Relaxed structures: Cd3S2Se

Biaxial strain was applied to Cd3S2Se in the (001) plane. Positive strain is tensile. Indices refer to the conventional cell of the ordered crystal (C2/m). On the cubic axes of the simpler crystal in which S and Se aren't told apart, (001) is of the type {331}. The atoms and the rest of the lattice relaxed, so that the only stress is the imposed one.

Cd3S2Se (C2/m), relaxed in PBEsol (VASP):
{"group": "C2/m", "cell": {"a": 16.884, "b": 3.879, "c": 7.782, "beta": 103.05}, "sites": [["Cd", "2a", 0, 0, 0], ["Cd", "2c", 0, 0, 0.5], ["Cd", "4i", 0.1615, 0.5, 0.8195], ["Cd", "4i", 0.1662, 0.5, 0.34], ["S", "4i", 0.0036, 0.5, 0.2635], ["S", "4i", 0.1713, 0, 0.588], ["Se", "4i", 0.1627, 0, 0.0754]]}

Cd3S2Se (C2/m), -1.2% biaxial strain in the (001) plane, relaxed in PBEsol (VASP):
{"group": "C2/m", "cell": {"a": 16.682, "b": 3.832, "c": 7.857, "beta": 102.68}, "sites": [["Cd", "2a", 0, 0, 0], ["Cd", "2c", 0, 0, 0.5], ["Cd", "4i", 0.1617, 0.5, 0.8195], ["Cd", "4i", 0.1662, 0.5, 0.3398], ["S", "4i", 0.0036, 0.5, 0.2634], ["S", "4i", 0.171, 0, 0.5876], ["Se", "4i", 0.1632, 0, 0.0754]]}

Cd3S2Se (C2/m), -2.4% biaxial strain in the (001) plane, relaxed in PBEsol (VASP):
{"group": "C2/m", "cell": {"a": 16.479, "b": 3.786, "c": 7.939, "beta": 102.31}, "sites": [["Cd", "2a", 0, 0, 0], ["Cd", "2c", 0, 0, 0.5], ["Cd", "4i", 0.1619, 0.5, 0.8194], ["Cd", "4i", 0.1663, 0.5, 0.3397], ["S", "4i", 0.0035, 0.5, 0.2634], ["S", "4i", 0.1707, 0, 0.5874], ["Se", "4i", 0.1636, 0, 0.0752]]}

Cd3S2Se (C2/m), -3.6% biaxial strain in the (001) plane, relaxed in PBEsol (VASP):
{"group": "C2/m", "cell": {"a": 16.277, "b": 3.739, "c": 8.014, "beta": 102.03}, "sites": [["Cd", "2a", 0, 0, 0], ["Cd", "2c", 0, 0, 0.5], ["Cd", "4i", 0.1621, 0.5, 0.8197], ["Cd", "4i", 0.1663, 0.5, 0.3405], ["S", "4i", 0.0015, 0.5, 0.2582], ["S", "4i", 0.1681, 0, 0.583], ["Se", "4i", 0.1659, 0, 0.08]]}

Cd3S2Se (C2/m), -3.6% biaxial strain in the (001) plane, other dimensions held, relaxed in PBEsol (VASP):
{"group": "C2/m", "cell": {"a": 16.277, "b": 3.739, "c": 7.768, "beta": 102.59}, "sites": [["Cd", "2a", 0, 0, 0], ["Cd", "2c", 0, 0, 0.5], ["Cd", "4i", 0.1623, 0.5, 0.8204], ["Cd", "4i", 0.1664, 0.5, 0.3404], ["S", "4i", 0.0007, 0.5, 0.2545], ["S", "4i", 0.1669, 0, 0.5808], ["Se", "4i", 0.1669, 0, 0.0826]]}
